Tetragonal Y2RuSi2 from first principles

Y2RuSi2 was modelled from Y2IrSi2 (P4/mbm) by replacing Ir by Ru.

Method
r2SCAN: meta-GGA DFT (our DFT code), gave the structure
HSE06: hybrid DFT (our DFT code), relaxed for itself
PBEsol: plane-wave DFT (our DFT code), relaxed for itself
PET-OMAD-S: machine-learned potential, relaxed for itself

Computing times, on virtual CPUs of a shared AMD EPYC server
Method | k-points | One run
r2SCAN (our DFT code) | 5×5×7 | 48 s on 1 CPU
PBEsol (our DFT code) | 5×5×7 | 20 s on 1 CPU
r2SCAN+rVV10 (VASP) | 5×5×7 | not given
r2SCAN-L (VASP) | 5×5×7 | not given
HSE06 (our DFT code) | 5×5×7 | 58 s on 4 CPUs
PET-OMAD-S | n/a | under 1 s on 1 CPU
PBEsol+DMFT (w2dynamics) | 8×6×6 | not given
One run is the wall time to compute the 10-atom cell from scratch, at fixed geometry with those k-points, plus any analysis of its bands, orbitals and charges, which differs between methods. DMFT's k-points and times are for primitive cells, which can have fewer atoms, and one run covers its bands and all the iterations of its loop.

A machine-learned potential finds that this structure, once disturbed, distorts and gains at least 17 meV per atom. HSE06 tends to make a metal's bands too wide and its moments too large, so a GGA is often nearer to measurement. The density of states is a broadened average over interpolated bands, and can be 20% or more from the value at the Fermi level itself.

Structure
The crystal is tetragonal (P4/mbm). Its primitive cell in POSCAR format:
Y2RuSi2
1.0
6.6688 0 0
0 6.6688 0
0 0 4.3036
Si Y Ru
4 4 2
Direct
0.3697 0.8697 0.5
0.6303 0.1303 0.5
0.1303 0.3697 0.5
0.8697 0.6303 0.5
0.1761 0.6761 0
0.8239 0.3239 0
0.3239 0.1761 0
0.6761 0.8239 0
0 0 0.5
0.5 0.5 0.5

Properties
Property | r2SCAN | HSE06 | PBEsol | PET-OMAD-S
Formation energy (eV/atom) | −0.825 | −0.882 | −0.820 | −0.833
Volume per atom (Å³) | 19.14 | 18.95 | 18.60 | 18.61
Density of states at E_F (states/eV per atom) | 0.49 | 0.33 | 0.57 | n/a
Highest phonon at Γ (cm⁻¹) | n/a | n/a | 396 | 397

It has no band gap in r2SCAN, and the states at the Fermi level are mainly Y d and Ru d. It has none in HSE06 either. Dynamical mean-field theory (PBEsol+DMFT in w2dynamics; U = 4.7 eV and J = 0.62 eV on Ru d) describes the paramagnet at 600 K. Such results depend on U and J. The paramagnet is a Fermi liquid. It has a mass enhancement of 1.1 and no large unscreened d moment.

Stability
At 0 K, PBEsol finds it unstable, with imaginary vibration at the zone centre (down to 53i cm⁻¹).